Relaxed structures: Pt3Pd5

In Pt3Pd5, one Pd atom in 20 (site 3 of 3) was replaced by Ni or Au. All runs used one cell of 32 atoms, in which the atoms and the lattice relaxed.

Ni substituting for Pd (site 3 of 3) in Pt3Pd5 (R-3m), 1 in 20, spin-polarized, relaxed in r2SCAN:
{"group": "C2/m", "cell": {"a": 11.082, "b": 11.06, "c": 7.818, "beta": 90.16}, "sites": [["Ni", "2b", 0, 0.5, 0], ["Pd", "2a", 0, 0, 0], ["Pd", "4f", 0.25, 0.25, 0.5], ["Pd", "4g", 0, 0.2521, 0], ["Pd", "4h", 0, 0.251, 0.5], ["Pd", "4i", 0.2471, 0.5, 0.0008], ["Pd", "4i", 0.249, 0.5, 0.5007], ["Pd", "8j", 0.124, 0.3765, 0.2474], ["Pd", "8j", 0.1258, 0.1253, 0.2495], ["Pt", "2c", 0, 0, 0.5], ["Pt", "2d", 0, 0.5, 0.5], ["Pt", "4e", 0.25, 0.25, 0], ["Pt", "8j", 0.1222, 0.3771, 0.7551], ["Pt", "8j", 0.1254, 0.1257, 0.7505]]}

Ni substituting for Pd (site 3 of 3) in Pt3Pd5 (R-3m), 1 in 20, spin-polarized, relaxed in PBEsol:
{"group": "C2/m", "cell": {"a": 10.978, "b": 10.965, "c": 7.761, "beta": 90.1}, "sites": [["Ni", "2b", 0, 0.5, 0], ["Pd", "2a", 0, 0, 0], ["Pd", "4f", 0.25, 0.25, 0.5], ["Pd", "4g", 0, 0.253, 0], ["Pd", "4h", 0, 0.2507, 0.5], ["Pd", "4i", 0.2471, 0.5, 0.0003], ["Pd", "4i", 0.2493, 0.5, 0.5002], ["Pd", "8j", 0.1237, 0.3765, 0.2472], ["Pd", "8j", 0.1255, 0.1254, 0.2492], ["Pt", "2c", 0, 0, 0.5], ["Pt", "2d", 0, 0.5, 0.5], ["Pt", "4e", 0.25, 0.25, 0], ["Pt", "8j", 0.1232, 0.3766, 0.7535], ["Pt", "8j", 0.1253, 0.1255, 0.7507]]}

Au substituting for Pd (site 3 of 3) in Pt3Pd5 (R-3m), 1 in 20, relaxed in r2SCAN:
{"group": "C2/m", "cell": {"a": 11.119, "b": 11.081, "c": 7.843, "beta": 90.34}, "sites": [["Au", "2b", 0, 0.5, 0], ["Pd", "2a", 0, 0, 0], ["Pd", "4f", 0.25, 0.25, 0.5], ["Pd", "4g", 0, 0.249, 0], ["Pd", "4h", 0, 0.2495, 0.5], ["Pd", "4i", 0.2491, 0, 0.0004], ["Pd", "4i", 0.2495, 0, 0.5002], ["Pd", "8j", 0.1247, 0.1248, 0.2501], ["Pd", "8j", 0.1256, 0.3743, 0.2515], ["Pt", "2c", 0, 0, 0.5], ["Pt", "2d", 0, 0.5, 0.5], ["Pt", "4e", 0.25, 0.25, 0], ["Pt", "8j", 0.1249, 0.1248, 0.7503], ["Pt", "8j", 0.1262, 0.3739, 0.7475]]}

Au substituting for Pd (site 3 of 3) in Pt3Pd5 (R-3m), 1 in 20, relaxed in PBEsol:
{"group": "C2/m", "cell": {"a": 11.025, "b": 11.008, "c": 7.787, "beta": 90.19}, "sites": [["Au", "2b", 0, 0.5, 0], ["Pd", "2a", 0, 0, 0], ["Pd", "4f", 0.25, 0.25, 0.5], ["Pd", "4g", 0, 0.249, 0], ["Pd", "4h", 0, 0.2495, 0.5], ["Pd", "4i", 0.2489, 0, 0.0003], ["Pd", "4i", 0.2495, 0, 0.5002], ["Pd", "8j", 0.1247, 0.1248, 0.2501], ["Pd", "8j", 0.1256, 0.3743, 0.2515], ["Pt", "2c", 0, 0, 0.5], ["Pt", "2d", 0, 0.5, 0.5], ["Pt", "4e", 0.25, 0.25, 0], ["Pt", "8j", 0.1249, 0.1248, 0.7501], ["Pt", "8j", 0.1262, 0.374, 0.7476]]}
